Relaxed structures: BaBiO3

Biaxial strain was applied to BaBiO3 in the (010) plane. Positive strain is tensile. The atoms and the rest of the lattice relaxed, so that the only stress is the imposed one.

BaBiO3 (C2/m), -2.4% biaxial strain in the (010) plane, relaxed in r2SCAN (VASP):
{"group": "C2/m", "cell": {"a": 10.395, "b": 6.278, "c": 6.065, "beta": 125.33}, "sites": [["Ba", "4i", 0.2496, 0, 0.7409], ["Bi", "2a", 0, 0, 0], ["Bi", "2d", 0, 0.5, 0.5], ["O", "4i", 0.2404, 0.5, 0.816], ["O", "8j", 0.0405, 0.2594, 0.2997]]}

BaBiO3 (C2/m), -2.4% biaxial strain in the (010) plane, relaxed in PBEsol (VASP):
{"group": "C2/m", "cell": {"a": 10.338, "b": 6.251, "c": 6.038, "beta": 125.29}, "sites": [["Ba", "4i", 0.2493, 0, 0.7382], ["Bi", "2a", 0, 0, 0], ["Bi", "2d", 0, 0.5, 0.5], ["O", "4i", 0.2415, 0.5, 0.8241], ["O", "8j", 0.0448, 0.2576, 0.3031]]}

BaBiO3 (C2/m), -1.2% biaxial strain in the (010) plane, relaxed in r2SCAN (VASP):
{"group": "C2/m", "cell": {"a": 10.523, "b": 6.216, "c": 6.139, "beta": 125.33}, "sites": [["Ba", "4i", 0.2494, 0, 0.7417], ["Bi", "2a", 0, 0, 0], ["Bi", "2d", 0, 0.5, 0.5], ["O", "4i", 0.2401, 0.5, 0.8145], ["O", "8j", 0.0405, 0.2585, 0.3007]]}

BaBiO3 (C2/m), -1.2% biaxial strain in the (010) plane, relaxed in PBEsol (VASP):
{"group": "C2/m", "cell": {"a": 10.465, "b": 6.188, "c": 6.113, "beta": 125.29}, "sites": [["Ba", "4i", 0.2491, 0, 0.7392], ["Bi", "2a", 0, 0, 0], ["Bi", "2d", 0, 0.5, 0.5], ["O", "4i", 0.2411, 0.5, 0.8225], ["O", "8j", 0.0449, 0.2568, 0.3042]]}

BaBiO3 (C2/m), +1.2% biaxial strain in the (010) plane, relaxed in r2SCAN (VASP):
{"group": "C2/m", "cell": {"a": 10.779, "b": 6.097, "c": 6.288, "beta": 125.33}, "sites": [["Ba", "4i", 0.2482, 0, 0.7422], ["Bi", "2a", 0, 0, 0], ["Bi", "2d", 0, 0.5, 0.5], ["O", "4i", 0.2392, 0.5, 0.8118], ["O", "8j", 0.0405, 0.2564, 0.3029]]}

BaBiO3 (C2/m), +1.2% biaxial strain in the (010) plane, relaxed in PBEsol (VASP):
{"group": "C2/m", "cell": {"a": 10.72, "b": 6.066, "c": 6.261, "beta": 125.29}, "sites": [["Ba", "4i", 0.2483, 0, 0.7402], ["Bi", "2a", 0, 0, 0], ["Bi", "2d", 0, 0.5, 0.5], ["O", "4i", 0.2403, 0.5, 0.8194], ["O", "8j", 0.0451, 0.2551, 0.3063]]}

BaBiO3 (C2/m), +2.4% biaxial strain in the (010) plane, relaxed in r2SCAN (VASP):
{"group": "C2/m", "cell": {"a": 10.907, "b": 6.041, "c": 6.363, "beta": 125.33}, "sites": [["Ba", "4i", 0.2473, 0, 0.7419], ["Bi", "2a", 0, 0, 0], ["Bi", "2d", 0, 0.5, 0.5], ["O", "4i", 0.2388, 0.5, 0.8099], ["O", "8j", 0.0401, 0.2553, 0.3037]]}

BaBiO3 (C2/m), +2.4% biaxial strain in the (010) plane, relaxed in PBEsol (VASP):
{"group": "C2/m", "cell": {"a": 10.847, "b": 6.008, "c": 6.335, "beta": 125.29}, "sites": [["Ba", "4i", 0.2476, 0, 0.7401], ["Bi", "2a", 0, 0, 0], ["Bi", "2d", 0, 0.5, 0.5], ["O", "4i", 0.2398, 0.5, 0.8178], ["O", "8j", 0.045, 0.2541, 0.3074]]}

BaBiO3 (C2/m), +2.4% biaxial strain in the (010) plane, other dimensions held, relaxed in r2SCAN (VASP):
{"group": "C2/m", "cell": {"a": 10.907, "b": 6.157, "c": 6.363, "beta": 125.33}, "sites": [["Ba", "4i", 0.2476, 0, 0.7409], ["Bi", "2a", 0, 0, 0], ["Bi", "2d", 0, 0.5, 0.5], ["O", "4i", 0.2388, 0.5, 0.8097], ["O", "8j", 0.0398, 0.2564, 0.3027]]}

BaBiO3 (C2/m), +2.4% biaxial strain in the (010) plane, other dimensions held, relaxed in PBEsol (VASP):
{"group": "C2/m", "cell": {"a": 10.847, "b": 6.126, "c": 6.335, "beta": 125.29}, "sites": [["Ba", "4i", 0.2477, 0, 0.7387], ["Bi", "2a", 0, 0, 0], ["Bi", "2d", 0, 0.5, 0.5], ["O", "4i", 0.2398, 0.5, 0.8176], ["O", "8j", 0.0446, 0.2551, 0.3065]]}
